Relaxed structures: La2AuCu

In La2AuCu, every La atom was replaced by Y, Ce or Lu. Each began in the structure of La2AuCu, and the atoms and the lattice relaxed within its symmetry.

La2AuCu (Pmc21), relaxed in PBEsol:
{"group": "Pmc2_1", "cell": {"a": 4.642, "b": 5.793, "c": 7.495}, "sites": [["Au", "2b", 0.5, 0.121, 0.7156], ["Cu", "2a", 0, 0.3707, 0.6413], ["La", "2a", 0, 0.13, 0.9993], ["La", "2b", 0.5, 0.3812, 0.362]]}

La2AuCu (Pmc21), relaxed in r2SCAN+D3(BJ):
{"group": "Pmc2_1", "cell": {"a": 4.711, "b": 5.769, "c": 7.589}, "sites": [["Au", "2b", 0.5, 0.1208, 0.7158], ["Cu", "2a", 0, 0.371, 0.6413], ["La", "2a", 0, 0.1327, 0.9977], ["La", "2b", 0.5, 0.3783, 0.3635]]}

La2AuCu (Pmc21), relaxed in HSE06:
{"group": "Pmc2_1", "cell": {"a": 4.835, "b": 5.798, "c": 7.664}, "sites": [["Au", "2b", 0.5, 0.1247, 0.7147], ["Cu", "2a", 0, 0.3741, 0.6443], ["La", "2a", 0, 0.1221, 0.9969], ["La", "2b", 0.5, 0.3787, 0.3623]]}

La2AuCu (Pmc21), relaxed in HSEsol:
{"group": "Pmc2_1", "cell": {"a": 4.759, "b": 5.74, "c": 7.572}, "sites": [["Au", "2b", 0.5, 0.1255, 0.7146], ["Cu", "2a", 0, 0.37, 0.644], ["La", "2a", 0, 0.1268, 0.9981], ["La", "2b", 0.5, 0.3767, 0.3616]]}

Y2AuCu (Pmc21), relaxed in PBEsol:
{"group": "Pmc2_1", "cell": {"a": 4.529, "b": 5.471, "c": 7.121}, "sites": [["Au", "2b", 0.5, 0.1142, 0.714], ["Cu", "2a", 0, 0.3864, 0.6441], ["Y", "2a", 0, 0.1136, 0.9974], ["Y", "2b", 0.5, 0.3912, 0.3629]]}

Y2AuCu (Pmc21), relaxed in r2SCAN+D3(BJ):
{"group": "Pmc2_1", "cell": {"a": 4.562, "b": 5.468, "c": 7.174}, "sites": [["Au", "2b", 0.5, 0.1127, 0.7136], ["Cu", "2a", 0, 0.3881, 0.6443], ["Y", "2a", 0, 0.112, 0.9966], ["Y", "2b", 0.5, 0.3923, 0.3637]]}

Y2AuCu (Pmc21), relaxed in HSE06:
{"group": "Pmc2_1", "cell": {"a": 4.68, "b": 5.479, "c": 7.216}, "sites": [["Au", "2b", 0.5, 0.1137, 0.7126], ["Cu", "2a", 0, 0.388, 0.6468], ["Y", "2a", 0, 0.1051, 0.9942], ["Y", "2b", 0.5, 0.3934, 0.3648]]}

Y2AuCu (Pmc21), relaxed in HSEsol:
{"group": "Pmc2_1", "cell": {"a": 4.627, "b": 5.421, "c": 7.14}, "sites": [["Au", "2b", 0.5, 0.1144, 0.7125], ["Cu", "2a", 0, 0.386, 0.6466], ["Y", "2a", 0, 0.107, 0.9947], ["Y", "2b", 0.5, 0.3925, 0.3645]]}

Lu2AuCu (Pmc21), relaxed in PBEsol:
{"group": "Pmc2_1", "cell": {"a": 4.463, "b": 5.363, "c": 6.904}, "sites": [["Au", "2b", 0.5, 0.1085, 0.7143], ["Cu", "2a", 0, 0.3923, 0.6431], ["Lu", "2a", 0, 0.1122, 0.9977], ["Lu", "2b", 0.5, 0.3952, 0.3632]]}

Lu2AuCu (Pmc21), relaxed in r2SCAN+D3(BJ):
{"group": "Pmc2_1", "cell": {"a": 4.481, "b": 5.359, "c": 6.926}, "sites": [["Au", "2b", 0.5, 0.1064, 0.714], ["Cu", "2a", 0, 0.3946, 0.6433], ["Lu", "2a", 0, 0.1101, 0.9968], ["Lu", "2b", 0.5, 0.3971, 0.3642]]}

Lu2AuCu (Pmc21), relaxed in HSE06:
{"group": "Pmc2_1", "cell": {"a": 4.598, "b": 5.43, "c": 7.015}, "sites": [["Au", "2b", 0.5, 0.1078, 0.7129], ["Cu", "2a", 0, 0.3937, 0.646], ["Lu", "2a", 0, 0.1009, 0.9933], ["Lu", "2b", 0.5, 0.3993, 0.3661]]}

Lu2AuCu (Pmc21), relaxed in HSEsol:
{"group": "Pmc2_1", "cell": {"a": 4.552, "b": 5.36, "c": 6.929}, "sites": [["Au", "2b", 0.5, 0.1078, 0.7126], ["Cu", "2a", 0, 0.3926, 0.6461], ["Lu", "2a", 0, 0.1021, 0.9935], ["Lu", "2b", 0.5, 0.3995, 0.3661]]}

Y2AuCu (Pmc21), held on the lattice of La2AuCu, relaxed in r2SCAN:
{"group": "Pmc2_1", "cell": {"a": 4.747, "b": 5.795, "c": 7.668}, "sites": [["Au", "2b", 0.5, 0.1226, 0.7134], ["Cu", "2a", 0, 0.3802, 0.646], ["Y", "2a", 0, 0.1049, 0.9942], ["Y", "2b", 0.5, 0.3915, 0.3648]]}

Y2AuCu (Pmc21), held on the lattice of La2AuCu, relaxed in PBEsol:
{"group": "Pmc2_1", "cell": {"a": 4.643, "b": 5.793, "c": 7.495}, "sites": [["Au", "2b", 0.5, 0.1234, 0.7139], ["Cu", "2a", 0, 0.3798, 0.6456], ["Y", "2a", 0, 0.1064, 0.9938], ["Y", "2b", 0.5, 0.3916, 0.365]]}

Y2AuCu (Pmc21), held on the lattice of La2AuCu, relaxed in r2SCAN+D3(BJ):
{"group": "Pmc2_1", "cell": {"a": 4.711, "b": 5.769, "c": 7.59}, "sites": [["Au", "2b", 0.5, 0.1213, 0.7136], ["Cu", "2a", 0, 0.3822, 0.6457], ["Y", "2a", 0, 0.106, 0.9944], ["Y", "2b", 0.5, 0.3915, 0.3646]]}

Y2AuCu (Pmc21), held on the lattice of La2AuCu, relaxed in HSE06:
{"group": "Pmc2_1", "cell": {"a": 4.835, "b": 5.797, "c": 7.661}, "sites": [["Au", "2b", 0.5, 0.1239, 0.7124], ["Cu", "2a", 0, 0.3797, 0.6482], ["Y", "2a", 0, 0.0981, 0.9913], ["Y", "2b", 0.5, 0.3933, 0.3664]]}

Y2AuCu (Pmc21), held on the lattice of La2AuCu, relaxed in HSEsol:
{"group": "Pmc2_1", "cell": {"a": 4.76, "b": 5.739, "c": 7.572}, "sites": [["Au", "2b", 0.5, 0.1248, 0.7122], ["Cu", "2a", 0, 0.3772, 0.6486], ["Y", "2a", 0, 0.099, 0.9911], ["Y", "2b", 0.5, 0.393, 0.3665]]}
